Relaxed structures: Sc5In2N7

A uniaxial stress strained Sc5In2N7 along [100]. Positive strain is tensile. Indices refer to the conventional cell of the ordered crystal (Immm). On the cubic axes of the simpler crystal in which Sc and In aren't told apart, [100] is of the type <110>. The atoms and the rest of the lattice relaxed, so that the only stress is the imposed one.

Sc5In2N7 (Immm), -0.8% uniaxial strain along [100], relaxed in PBEsol (VASP):
{"group": "Immm", "cell": {"a": 3.186, "b": 4.542, "c": 22.346}, "sites": [["In", "4i", 0, 0, 0.1429], ["N", "2d", 0, 0.5, 0], ["N", "4j", 0, 0.5, 0.142], ["N", "4j", 0, 0.5, 0.2815], ["N", "4j", 0, 0.5, 0.4318], ["Sc", "2a", 0, 0, 0], ["Sc", "4i", 0, 0, 0.2857], ["Sc", "4i", 0, 0, 0.4292]]}

Sc5In2N7 (Immm), -1.6% uniaxial strain along [100], relaxed in PBEsol (VASP):
{"group": "Immm", "cell": {"a": 3.16, "b": 4.552, "c": 22.375}, "sites": [["In", "4i", 0, 0, 0.1429], ["N", "2d", 0, 0.5, 0], ["N", "4j", 0, 0.5, 0.1421], ["N", "4j", 0, 0.5, 0.2816], ["N", "4j", 0, 0.5, 0.4317], ["Sc", "2a", 0, 0, 0], ["Sc", "4i", 0, 0, 0.2858], ["Sc", "4i", 0, 0, 0.4291]]}

Sc5In2N7 (Immm), -2.4% uniaxial strain along [100], relaxed in PBEsol (VASP):
{"group": "Immm", "cell": {"a": 3.134, "b": 4.562, "c": 22.405}, "sites": [["In", "4i", 0, 0, 0.1429], ["N", "2d", 0, 0.5, 0], ["N", "4j", 0, 0.5, 0.1421], ["N", "4j", 0, 0.5, 0.2816], ["N", "4j", 0, 0.5, 0.4317], ["Sc", "2a", 0, 0, 0], ["Sc", "4i", 0, 0, 0.2858], ["Sc", "4i", 0, 0, 0.4291]]}

Sc5In2N7 (Immm), -2.4% uniaxial strain along [100], other dimensions held, relaxed in PBEsol (VASP):
{"group": "Immm", "cell": {"a": 3.134, "b": 4.531, "c": 22.322}, "sites": [["In", "4i", 0, 0, 0.1429], ["N", "2d", 0, 0.5, 0], ["N", "4j", 0, 0.5, 0.1421], ["N", "4j", 0, 0.5, 0.2816], ["N", "4j", 0, 0.5, 0.4317], ["Sc", "2a", 0, 0, 0], ["Sc", "4i", 0, 0, 0.2858], ["Sc", "4i", 0, 0, 0.4291]]}
